Relaxed structures: La5GaAl2

In La5GaAl2, one Al atom in 8 was replaced by Zn, In or Sn. All runs used one cell of 32 atoms, in which the atoms and the lattice relaxed.

La5GaAl2 (I4/mcm), relaxed in r2SCAN:
{"group": "I4/mcm", "cell": {"a": 8.659, "c": 12.808}, "sites": [["Al", "8h", 0.1174, 0.3826, 0.5], ["Ga", "4a", 0, 0, 0.25], ["La", "4c", 0, 0, 0], ["La", "16l", 0.1742, 0.3258, 0.1538]]}

La5GaAl2 (I4/mcm), relaxed in PBEsol:
{"group": "I4/mcm", "cell": {"a": 8.517, "c": 12.497}, "sites": [["Al", "8h", 0.1208, 0.3792, 0.5], ["Ga", "4a", 0, 0, 0.25], ["La", "4c", 0, 0, 0], ["La", "16l", 0.1716, 0.3284, 0.1564]]}

La5GaAl2 (I4/mcm), relaxed in HSE06:
{"group": "I4/mcm", "cell": {"a": 8.645, "c": 12.94}, "sites": [["Al", "8h", 0.1176, 0.3824, 0.5], ["Ga", "4a", 0, 0, 0.25], ["La", "4c", 0, 0, 0], ["La", "16l", 0.1746, 0.3254, 0.1523]]}

La5GaAl2 (I4/mcm), relaxed in HISS:
{"group": "I4/mcm", "cell": {"a": 8.638, "c": 13.103}, "sites": [["Al", "8h", 0.1165, 0.3835, 0.5], ["Ga", "4a", 0, 0, 0.25], ["La", "4c", 0, 0, 0], ["La", "16l", 0.1748, 0.3252, 0.1518]]}

Zn substituting for Al in La5GaAl2 (I4/mcm), 1 in 8, relaxed in r2SCAN:
{"group": "Amm2", "cell": {"a": 12.75, "b": 12.201, "c": 12.279}, "sites": [["Al", "2a", 0, 0, 0.3839], ["Al", "2a", 0, 0, 0.6143], ["Al", "2b", 0.5, 0, 0.1276], ["Al", "4d", 0, 0.118, 0], ["Al", "4e", 0.5, 0.1198, 0.5008], ["Ga", "8f", 0.2505, 0.2495, 0.7496], ["La", "4c", 0.1515, 0, 0.8248], ["La", "4c", 0.1549, 0, 0.1738], ["La", "4c", 0.3446, 0, 0.3297], ["La", "4c", 0.3459, 0, 0.6733], ["La", "4d", 0, 0.249, 0.2501], ["La", "4e", 0.5, 0.2487, 0.2484], ["La", "8f", 0.158, 0.1745, 0.5002], ["La", "8f", 0.3503, 0.1682, 0.9993], ["Zn", "2b", 0.5, 0, 0.8763]]}

Zn substituting for Al in La5GaAl2 (I4/mcm), 1 in 8, relaxed in PBEsol:
{"group": "Amm2", "cell": {"a": 12.447, "b": 11.996, "c": 12.067}, "sites": [["Al", "2a", 0, 0, 0.3817], ["Al", "2a", 0, 0, 0.6162], ["Al", "2b", 0.5, 0, 0.1308], ["Al", "4d", 0, 0.1212, 0.0002], ["Al", "4e", 0.5, 0.1236, 0.5004], ["Ga", "8f", 0.2506, 0.2497, 0.7495], ["La", "4c", 0.1532, 0, 0.8261], ["La", "4c", 0.1568, 0, 0.1724], ["La", "4c", 0.3422, 0, 0.3319], ["La", "4c", 0.3438, 0, 0.671], ["La", "4d", 0, 0.2496, 0.2503], ["La", "4e", 0.5, 0.2499, 0.749], ["La", "8f", 0.1613, 0.1725, 0.5], ["La", "8f", 0.3474, 0.1657, 0.9992], ["Zn", "2b", 0.5, 0, 0.8739]]}

Zn substituting for Al in La5GaAl2 (I4/mcm), 1 in 8, relaxed in HSE06:
{"group": "Amm2", "cell": {"a": 12.901, "b": 12.199, "c": 12.258}, "sites": [["Al", "2a", 0, 0, 0.3837], ["Al", "2a", 0, 0, 0.6145], ["Al", "2b", 0.5, 0, 0.1271], ["Al", "4d", 0, 0.1173, 0.9999], ["Al", "4e", 0.5, 0.1196, 0.5005], ["Ga", "8f", 0.2505, 0.2494, 0.7496], ["La", "4c", 0.1509, 0, 0.8243], ["La", "4c", 0.1544, 0, 0.1742], ["La", "4c", 0.3466, 0, 0.3293], ["La", "4c", 0.3474, 0, 0.6727], ["La", "4d", 0, 0.249, 0.2501], ["La", "4e", 0.5, 0.2488, 0.248], ["La", "8f", 0.1555, 0.1754, 0.5001], ["La", "8f", 0.3521, 0.17, 0.0001], ["Zn", "2b", 0.5, 0, 0.8768]]}

In substituting for Al in La5GaAl2 (I4/mcm), 1 in 8, relaxed in r2SCAN:
{"group": "Amm2", "cell": {"a": 12.825, "b": 12.27, "c": 12.279}, "sites": [["Al", "2a", 0, 0, 0.3793], ["Al", "2a", 0, 0, 0.6194], ["Al", "2b", 0.5, 0, 0.1234], ["Al", "4d", 0, 0.1157, 0.0001], ["Al", "4e", 0.5, 0.1154, 0.5012], ["Ga", "8f", 0.2497, 0.2496, 0.7503], ["In", "2b", 0.5, 0, 0.8764], ["La", "4c", 0.1559, 0, 0.8289], ["La", "4c", 0.1565, 0, 0.1714], ["La", "4c", 0.3379, 0, 0.6666], ["La", "4c", 0.3419, 0, 0.3302], ["La", "4d", 0, 0.2494, 0.7489], ["La", "4e", 0.5, 0.2465, 0.25], ["La", "8f", 0.1494, 0.1762, 0.4987], ["La", "8f", 0.3478, 0.1782, 0.0027]]}

In substituting for Al in La5GaAl2 (I4/mcm), 1 in 8, relaxed in PBEsol:
{"group": "Amm2", "cell": {"a": 12.614, "b": 12.032, "c": 12.005}, "sites": [["Al", "2a", 0, 0, 0.3717], ["Al", "2a", 0, 0, 0.6264], ["Al", "2b", 0.5, 0, 0.1284], ["Al", "4d", 0, 0.1147, 0.0005], ["Al", "4e", 0.5, 0.1143, 0.5022], ["Ga", "8f", 0.2496, 0.2496, 0.7501], ["In", "2b", 0.5, 0, 0.8692], ["La", "4c", 0.1646, 0, 0.8369], ["La", "4c", 0.1656, 0, 0.1636], ["La", "4c", 0.329, 0, 0.6595], ["La", "4c", 0.3337, 0, 0.3377], ["La", "4d", 0, 0.249, 0.7494], ["La", "4e", 0.5, 0.2455, 0.2499], ["La", "8f", 0.1468, 0.1777, 0.4988], ["La", "8f", 0.3501, 0.1799, 0.0023]]}

In substituting for Al in La5GaAl2 (I4/mcm), 1 in 8, relaxed in HSE06:
{"group": "Amm2", "cell": {"a": 12.975, "b": 12.224, "c": 12.276}, "sites": [["Al", "2a", 0, 0, 0.3782], ["Al", "2a", 0, 0, 0.6205], ["Al", "2b", 0.5, 0, 0.1236], ["Al", "4d", 0, 0.1152, 0.0001], ["Al", "4e", 0.5, 0.1147, 0.501], ["Ga", "8f", 0.2495, 0.2496, 0.7502], ["In", "2b", 0.5, 0, 0.8768], ["La", "4c", 0.1551, 0, 0.8289], ["La", "4c", 0.1556, 0, 0.1714], ["La", "4c", 0.3393, 0, 0.6669], ["La", "4c", 0.3423, 0, 0.3299], ["La", "4d", 0, 0.2493, 0.7487], ["La", "4e", 0.5, 0.247, 0.2502], ["La", "8f", 0.1469, 0.1768, 0.4987], ["La", "8f", 0.3496, 0.1793, 0.0028]]}

Sn substituting for Al in La5GaAl2 (I4/mcm), 1 in 8, relaxed in r2SCAN (doubtful: the cells may differ in a second way, such as a distortion that only some of them made, so their differences needn't come from the stated change):
32
Lattice="0.0028 8.5798 -0.0028 8.5798 0.0028 0.0028 -0.0042 0.0042 -13.1728" pbc="T T T"
La 4.271 4.273 -12.771
La 2.661 1.418 -11.206
La 7.165 2.744 -11.159
La 5.862 7.129 -11.213
La 1.386 5.852 -11.111
Ga 8.552 0.008 -10.072
Ga 4.297 4.304 -9.694
La 5.659 1.537 -8.696
La 1.63 2.862 -8.594
La 6.973 5.763 -8.604
La 2.9 7.036 -8.64
La 0.025 8.548 -6.993
Al 3.312 1.015 -6.59
Sn 7.528 3.247 -6.587
Al 1.049 5.346 -6.59
Al 5.298 7.611 -6.587
La 4.251 4.322 -6.187
La 1.463 2.69 -4.574
La 7.145 5.929 -4.583
La 5.817 1.379 -4.479
La 2.739 7.197 -4.54
Ga 0.004 0.014 -3.484
Ga 4.289 4.272 -3.103
La 1.556 5.682 -2.069
La 2.83 1.579 -1.965
La 7.024 2.884 -2.016
La 5.701 6.961 -1.971
La 8.556 8.57 -0.407
Al 5.289 1.005 -0.001
Al 0.99 3.308 -0.001
Al 7.596 5.286 -0.004
Al 3.253 7.546 -0.004

Sn substituting for Al in La5GaAl2 (I4/mcm), 1 in 8, relaxed in PBEsol (doubtful: the cells may differ in a second way, such as a distortion that only some of them made, so their differences needn't come from the stated change):
32
Lattice="-0.0117 8.4545 -0.0034 8.4545 -0.0117 0.0034 -0.0052 0.0052 -12.7663" pbc="T T T"
La 4.206 4.208 -12.369
La 2.648 1.399 -10.853
La 5.736 7.016 -10.855
La 7.071 2.736 -10.755
La 1.342 5.721 -10.721
Ga 8.427 -0.007 -9.814
Ga 4.222 4.234 -9.344
La 5.566 1.468 -8.466
La 1.571 2.808 -8.351
La 6.886 5.669 -8.362
La 2.849 6.965 -8.419
La 0.008 8.431 -6.787
Al 3.24 1.009 -6.384
Sn 7.388 3.164 -6.384
Al 1.048 5.29 -6.387
Al 5.222 7.47 -6.387
La 4.189 4.25 -5.987
La 1.439 2.674 -4.409
La 7.02 5.802 -4.42
La 2.723 7.091 -4.355
La 5.692 1.342 -4.301
Ga 0.003 0.01 -3.427
Ga 4.217 4.203 -2.953
La 1.479 5.585 -2.054
La 6.96 2.847 -2.012
La 2.786 1.523 -1.916
La 5.611 6.878 -1.918
La 8.42 8.436 -0.402
Al 5.254 1.024 -0.001
Al 0.989 3.24 -0.002
Al 7.457 5.215 -0.003
Al 3.153 7.39 -0.004

Sn substituting for Al in La5GaAl2 (I4/mcm), 1 in 8, relaxed in HSE06 (doubtful: the cells may differ in a second way, such as a distortion that only some of them made, so their differences needn't come from the stated change):
32
Lattice="0.0096 8.523 -0.0009 8.523 0.0096 0.0009 -0.0011 0.0011 -13.5192" pbc="T T T"
La 4.24 4.242 -13.071
La 2.627 1.38 -11.509
La 7.135 2.701 -11.494
La 5.852 7.104 -11.522
La 1.372 5.85 -11.421
Ga 8.495 0.018 -10.305
Ga 4.276 4.277 -9.979
La 5.621 1.563 -8.889
La 1.639 2.864 -8.808
La 6.909 5.703 -8.815
La 2.904 6.961 -8.826
La 0.032 8.491 -7.205
Al 3.295 1.011 -6.771
Sn 7.493 3.241 -6.762
Al 1.034 5.296 -6.763
Al 5.272 7.567 -6.754
La 4.229 4.294 -6.32
La 1.431 2.648 -4.71
La 7.126 5.91 -4.717
La 2.7 7.166 -4.7
La 5.815 1.369 -4.635
Ga 0.005 0.015 -3.545
Ga 4.27 4.243 -3.219
La 1.588 5.634 -2.104
La 2.833 1.591 -2.003
La 6.952 2.883 -2.029
La 5.641 6.898 -2.015
La 8.503 8.511 -0.454
Al 5.241 0.988 -0.002
Al 0.988 3.292 -0.003
Al 7.555 5.258 -0.002
Al 3.243 7.504 -0.003
